Relaxed structures: Ag

In pure Ag, every Ag atom was replaced by Ti, Co or In. Each began in the structure of Ag, and the atoms and the lattice relaxed within its symmetry.

Co (Fm-3m), spin-polarized, relaxed in PBEsol (VASP):
{"group": "Fm-3m", "cell": {"a": 3.458}, "sites": [["Co", "4a", 0, 0, 0]]}

In (Fm-3m), relaxed in PBE (GPAW):
{"group": "Fm-3m", "cell": {"a": 4.775}, "sites": [["In", "4a", 0, 0, 0]]}
